Relaxed structures: In3Se2S

In a sheet of In3Se2S, a fraction x of the In atoms was replaced by Al. Every composition used one cell of 12 atoms with 6 of these sites, and the atoms and the in-plane lattice relaxed.

A sheet of AlIn2Se2S, relaxed in r2SCAN (VASP):
12
Lattice="10.2828 0.0063 0 -0.7335 3.8077 0 0 0 18.3023" pbc="T T F"
S 6.697 1.29 6.616
Se 9.486 3.802 6.626
S 2.934 2.54 6.704
Al 8.73 1.682 7.575
In 5.169 2.97 7.772
In 2.257 0.435 7.999
In 8.816 1.698 10.268
In 5.18 2.972 10.553
Al 2.159 0.416 10.692
Se 0.033 0.006 11.681
Se 2.839 2.521 11.731
Se 6.69 1.289 11.855

A sheet of AlIn2Se2S, relaxed in PBE (VASP):
12
Lattice="10.3785 0.0066 0 -0.7402 3.8426 0 0 0 18.3023" pbc="T T F"
S 6.764 1.303 6.593
Se 9.57 3.836 6.596
S 2.963 2.563 6.683
Al 8.809 1.697 7.565
In 5.22 2.998 7.76
In 2.278 0.439 7.987
In 8.902 1.715 10.275
In 5.227 3 10.568
Al 2.175 0.419 10.697
Se 0.035 0.007 11.71
Se 2.859 2.543 11.756
Se 6.756 1.301 11.883

A sheet of Al3In3Se4S2, relaxed in r2SCAN (VASP):
12
Lattice="10.1411 0.011 0 -0.7216 3.7459 0 0 0 18.2275" pbc="T T F"
Se 0 0 6.557
S 6.57 1.266 6.704
S 2.846 2.491 6.742
Al 2.197 0.423 7.596
Al 8.628 1.662 7.582
In 5.121 2.929 8.042
In 2.196 0.423 10.275
In 8.723 1.68 10.254
Al 5.03 2.911 10.745
Se 0.009 0.002 11.684
Se 6.497 1.252 11.699
Se 2.922 2.505 11.738

A sheet of Al3In3Se4S2, relaxed in PBE (VASP):
12
Lattice="10.2258 0.0125 0 -0.7271 3.7744 0 0 0 18.2275" pbc="T T F"
Se -0.001 0 6.524
S 6.631 1.277 6.68
S 2.865 2.509 6.72
Al 2.212 0.426 7.586
Al 8.701 1.676 7.572
In 5.167 2.952 8.033
In 2.217 0.427 10.281
In 8.797 1.695 10.261
Al 5.069 2.934 10.756
Se 0.011 0.002 11.712
Se 6.551 1.262 11.726
Se 2.946 2.525 11.769

A sheet of Al5InSe4S2, relaxed in r2SCAN (VASP):
12
Lattice="9.9064 0.0041 0 -0.7073 3.6721 0 0 0 18.0779" pbc="T T F"
Se 0.004 0.001 6.597
S 6.444 1.241 6.59
S 2.763 2.436 6.709
Al 2.155 0.415 7.682
Al 8.424 1.623 7.664
In 5.004 2.868 7.887
Al 2.136 0.412 10.274
Al 8.473 1.632 10.26
Al 4.952 2.858 10.546
Se 9.905 0.004 11.399
Se 2.782 2.44 11.514
Se 6.418 1.236 11.594

A sheet of Al5InSe4S2, relaxed in PBE (VASP):
12
Lattice="9.9642 0.0041 0 -0.7115 3.6936 0 0 0 18.0779" pbc="T T F"
Se 0.004 0.001 6.564
S 6.487 1.25 6.563
S 2.776 2.45 6.687
Al 2.165 0.417 7.678
Al 8.474 1.632 7.659
In 5.036 2.885 7.877
Al 2.148 0.414 10.275
Al 8.522 1.641 10.261
Al 4.98 2.875 10.554
Se 9.25 3.697 11.427
Se 2.795 2.454 11.543
Se 6.458 1.244 11.626
